Computed properties of Li2RhInO4 (P-3m1)

This crystal was derived from Li2RhAlO4 (P-3m1; itself made from AgRhO2 by substitution) by replacing Al by In.

Quantum ESPRESSO relaxed the cell in PBEsol, with GBRV 1.5 ultrasoft PBEsol pseudopotentials, cutoffs of 50 Ry for the orbitals and 400 Ry for the density, and Gaussian smearing of 0.02 eV. That geometry also served for G0W0@PBE (VASP). A copy was also relaxed with the machine-learned potential MACE-MPA-0.

Computing times, on virtual CPUs of a shared server
Method | k-points | One run
PBEsol (Quantum ESPRESSO) | 9×9×2 | 3.5 min on 2 CPUs
SCAN (VASP) | 9×9×2 | not given
HSE06 (VASP) | 5×5×1 | not given
G0W0@PBE (VASP) | 4×4×1 | not given
MACE-MPA-0 | n/a | under 1 s on 1 CPU
One run is the wall time to compute the 8-atom cell from scratch, at fixed geometry with those k-points, plus any analysis of its bands, orbitals and charges, which differs between methods.

A machine-learned potential finds that this structure, once disturbed, distorts and gains at least 92 meV per atom. The G0W0@PBE k-mesh misses a band edge, which was reached by a step of 0.08 eV along the PBEsol bands.

The crystal is trigonal (P-3m1). Its primitive cell in fractional coordinates:
a, b, c = 3.215, 3.215, 11.136 Å; α, β, γ = 90°, 90°, 120°
Li 0.3333 0.6667 0.2396
Li 0.6667 0.3333 0.7604
O 0.3333 0.6667 0.0809
O 0.3333 0.6667 0.3981
O 0.6667 0.3333 0.6019
O 0.6667 0.3333 0.9191
In 0 0 0.5
Rh 0 0 0

Property | PBEsol | G0W0@PBE | MACE-MPA-0
Band gap (eV) | 0.37 | 1.19 | n/a
Formation energy (eV/atom) | −1.398 | n/a | −1.475
Volume per atom (Å³) | 12.46 | n/a | 13.15
Harmonic-mean electron mass (m_e) | 0.615 | n/a | n/a

In PBEsol the gap is nearly direct; the valence edge is mainly Rh d and O p. The hybrid HSE06 in the program VASP disagrees on the band gap, giving 2.03 eV. SCAN in the program VASP disagrees on the harmonic-mean electron mass, giving 0.442 m_e.

At 0 K, MACE-MPA-0 finds it unstable, with imaginary vibration at the zone centre (down to 131i cm⁻¹).